Relaxed structures: Al4NP3

Hydrostatic pressure was applied to Al4NP3. The atoms and the lattice relaxed at each pressure.

Al4NP3 (Amm2), relaxed in WC (Quantum ESPRESSO):
{"group": "Amm2", "cell": {"a": 3.665, "b": 7.39, "c": 10.359}, "sites": [["Al", "2b", 0.5, 0, 0.0246], ["Al", "2b", 0.5, 0, 0.4987], ["Al", "4d", 0, 0.2185, 0.2361], ["N", "2a", 0, 0, 0.1268], ["P", "2a", 0, 0, 0.6304], ["P", "4e", 0.5, 0.2459, 0.8737]]}

Al4NP3 (Amm2), at 4 GPa, relaxed in r2SCAN (VASP):
{"group": "Amm2", "cell": {"a": 3.621, "b": 7.301, "c": 10.237}, "sites": [["Al", "2b", 0.5, 0, 0.0243], ["Al", "2b", 0.5, 0, 0.4989], ["Al", "4d", 0, 0.2187, 0.2361], ["N", "2a", 0, 0, 0.1266], ["P", "2a", 0, 0, 0.6305], ["P", "4e", 0.5, 0.2458, 0.8737]]}

Al4NP3 (Amm2), at 4 GPa, relaxed in PBEsol (VASP):
{"group": "Amm2", "cell": {"a": 3.61, "b": 7.308, "c": 10.224}, "sites": [["Al", "2b", 0.5, 0, 0.0257], ["Al", "2b", 0.5, 0, 0.4981], ["Al", "4d", 0, 0.2179, 0.2356], ["N", "2a", 0, 0, 0.1258], ["P", "2a", 0, 0, 0.6315], ["P", "4e", 0.5, 0.2442, 0.8738]]}

Al4NP3 (Amm2), at 4 GPa, relaxed in WC (Quantum ESPRESSO):
{"group": "Amm2", "cell": {"a": 3.613, "b": 7.309, "c": 10.228}, "sites": [["Al", "2b", 0.5, 0, 0.0255], ["Al", "2b", 0.5, 0, 0.4982], ["Al", "4d", 0, 0.2182, 0.2358], ["N", "2a", 0, 0, 0.1258], ["P", "2a", 0, 0, 0.6313], ["P", "4e", 0.5, 0.2445, 0.8738]]}

Al4NP3 (Amm2), at 8 GPa, relaxed in r2SCAN (VASP):
{"group": "Amm2", "cell": {"a": 3.575, "b": 7.236, "c": 10.13}, "sites": [["Al", "2b", 0.5, 0, 0.0254], ["Al", "2b", 0.5, 0, 0.4981], ["Al", "4d", 0, 0.2183, 0.2358], ["N", "2a", 0, 0, 0.1259], ["P", "2a", 0, 0, 0.6312], ["P", "4e", 0.5, 0.2443, 0.8739]]}

Al4NP3 (Amm2), at 8 GPa, relaxed in PBEsol (VASP):
{"group": "Amm2", "cell": {"a": 3.566, "b": 7.239, "c": 10.105}, "sites": [["Al", "2b", 0.5, 0, 0.0265], ["Al", "2b", 0.5, 0, 0.4977], ["Al", "4d", 0, 0.2175, 0.2353], ["N", "2a", 0, 0, 0.125], ["P", "2a", 0, 0, 0.6324], ["P", "4e", 0.5, 0.2429, 0.8739]]}

Al4NP3 (Amm2), at 8 GPa, relaxed in WC (Quantum ESPRESSO):
{"group": "Amm2", "cell": {"a": 3.569, "b": 7.241, "c": 10.11}, "sites": [["Al", "2b", 0.5, 0, 0.0262], ["Al", "2b", 0.5, 0, 0.4978], ["Al", "4d", 0, 0.2178, 0.2355], ["N", "2a", 0, 0, 0.125], ["P", "2a", 0, 0, 0.6321], ["P", "4e", 0.5, 0.2432, 0.8739]]}

Al4NP3 (Amm2), at 12 GPa, relaxed in r2SCAN (VASP):
{"group": "Amm2", "cell": {"a": 3.536, "b": 7.177, "c": 10.034}, "sites": [["Al", "2b", 0.5, 0, 0.0262], ["Al", "2b", 0.5, 0, 0.4976], ["Al", "4d", 0, 0.2181, 0.2355], ["N", "2a", 0, 0, 0.1254], ["P", "2a", 0, 0, 0.6318], ["P", "4e", 0.5, 0.2431, 0.8741]]}

Al4NP3 (Amm2), at 12 GPa, relaxed in PBEsol (VASP):
{"group": "Amm2", "cell": {"a": 3.528, "b": 7.18, "c": 9.999}, "sites": [["Al", "2b", 0.5, 0, 0.0272], ["Al", "2b", 0.5, 0, 0.4972], ["Al", "4d", 0, 0.2172, 0.2351], ["N", "2a", 0, 0, 0.1243], ["P", "2a", 0, 0, 0.6331], ["P", "4e", 0.5, 0.2417, 0.874]]}

Al4NP3 (Amm2), at 12 GPa, relaxed in WC (Quantum ESPRESSO):
{"group": "Amm2", "cell": {"a": 3.531, "b": 7.183, "c": 10.003}, "sites": [["Al", "2b", 0.5, 0, 0.0269], ["Al", "2b", 0.5, 0, 0.4974], ["Al", "4d", 0, 0.2174, 0.2352], ["N", "2a", 0, 0, 0.1243], ["P", "2a", 0, 0, 0.6329], ["P", "4e", 0.5, 0.2421, 0.8741]]}
